Relaxed structures: Mg3ZnO4

In strained Mg3ZnO4, one O atom in 16 (site 3 of 3) was replaced by N, F or P. All runs used one cell of 32 atoms, in which the atoms and the lattice normal to the strained plane relaxed.

Mg3ZnO4 (P4/mmm), under +1.6% of biaxial strain in the (001) plane, relaxed in PBE (GPAW):
{"group": "P4/mmm", "cell": {"a": 4.341, "c": 4.225}, "sites": [["Mg", "1c", 0.5, 0.5, 0], ["Mg", "2e", 0, 0.5, 0.5], ["O", "1b", 0, 0, 0.5], ["O", "1d", 0.5, 0.5, 0.5], ["O", "2f", 0, 0.5, 0], ["Zn", "1a", 0, 0, 0]]}

N substituting for O (site 3 of 3) in Mg3ZnO4 (P4/mmm), under +1.6% of biaxial strain in the (001) plane, 1 in 16, spin-polarized, relaxed in PBE (GPAW):
{"group": "I4/mmm", "cell": {"a": 8.682, "c": 8.421}, "sites": [["Mg", "8f", 0.25, 0.25, 0.25], ["Mg", "8i", 0, 0.2485, 0], ["Mg", "8j", 0, 0.249, 0.5], ["N", "2a", 0, 0, 0], ["O", "2b", 0, 0, 0.5], ["O", "4c", 0, 0.5, 0], ["O", "8h", 0.247, 0.247, 0.5], ["O", "16n", 0, 0.2513, 0.2506], ["Zn", "4d", 0, 0.5, 0.25], ["Zn", "4e", 0, 0, 0.244]]}

F substituting for O (site 3 of 3) in Mg3ZnO4 (P4/mmm), under +1.6% of biaxial strain in the (001) plane, 1 in 16, relaxed in PBE (GPAW):
{"group": "I4/mmm", "cell": {"a": 8.682, "c": 8.608}, "sites": [["F", "2a", 0, 0, 0], ["Mg", "8f", 0.25, 0.25, 0.25], ["Mg", "8i", 0, 0.2608, 0], ["Mg", "8j", 0, 0.2505, 0.5], ["O", "2b", 0, 0, 0.5], ["O", "4c", 0, 0.5, 0], ["O", "8h", 0.2488, 0.2488, 0], ["O", "16n", 0, 0.2479, 0.2479], ["Zn", "4d", 0, 0.5, 0.25], ["Zn", "4e", 0, 0, 0.2631]]}

P substituting for O (site 3 of 3) in Mg3ZnO4 (P4/mmm), under +1.6% of biaxial strain in the (001) plane, 1 in 16, spin-polarized, relaxed in PBE (GPAW):
{"group": "I4/mmm", "cell": {"a": 8.682, "c": 8.677}, "sites": [["Mg", "8f", 0.25, 0.25, 0.25], ["Mg", "8i", 0, 0.2716, 0], ["Mg", "8j", 0, 0.2484, 0.5], ["O", "2b", 0, 0, 0.5], ["O", "4c", 0, 0.5, 0], ["O", "8h", 0.2427, 0.2427, 0.5], ["O", "16n", 0, 0.256, 0.254], ["P", "2a", 0, 0, 0], ["Zn", "4d", 0, 0.5, 0.25], ["Zn", "4e", 0, 0, 0.263]]}
